Relaxed structures: MgZnO2

In MgZnO2, every Mg atom was replaced by Cu, Cd or Sn. Each began in the structure of MgZnO2, and the atoms and the lattice relaxed within its symmetry.

CdZnO2 (P-6m2), unstable to distortion according to a learned potential, relaxed in PBE:
{"group": "P-6m2", "cell": {"a": 3.72, "c": 4.698}, "sites": [["Cd", "1f", "2/3", "1/3", 0.5], ["O", "1d", "1/3", "2/3", 0.5], ["O", "1e", "2/3", "1/3", 0], ["Zn", "1c", "1/3", "2/3", 0]]}

SnZnO2 (P-6m2), unstable to distortion according to a learned potential, relaxed in PBE:
{"group": "P-6m2", "cell": {"a": 3.866, "c": 4.891}, "sites": [["O", "1d", "1/3", "2/3", 0.5], ["O", "1e", "2/3", "1/3", 0], ["Sn", "1f", "2/3", "1/3", 0.5], ["Zn", "1c", "1/3", "2/3", 0]]}

CdZnO2 (P-6m2), held on the lattice of MgZnO2, relaxed in PBE:
{"group": "P-6m2", "cell": {"a": 3.507, "c": 4.349}, "sites": [["Cd", "1f", "2/3", "1/3", 0.5], ["O", "1d", "1/3", "2/3", 0.5], ["O", "1e", "2/3", "1/3", 0], ["Zn", "1c", "1/3", "2/3", 0]]}
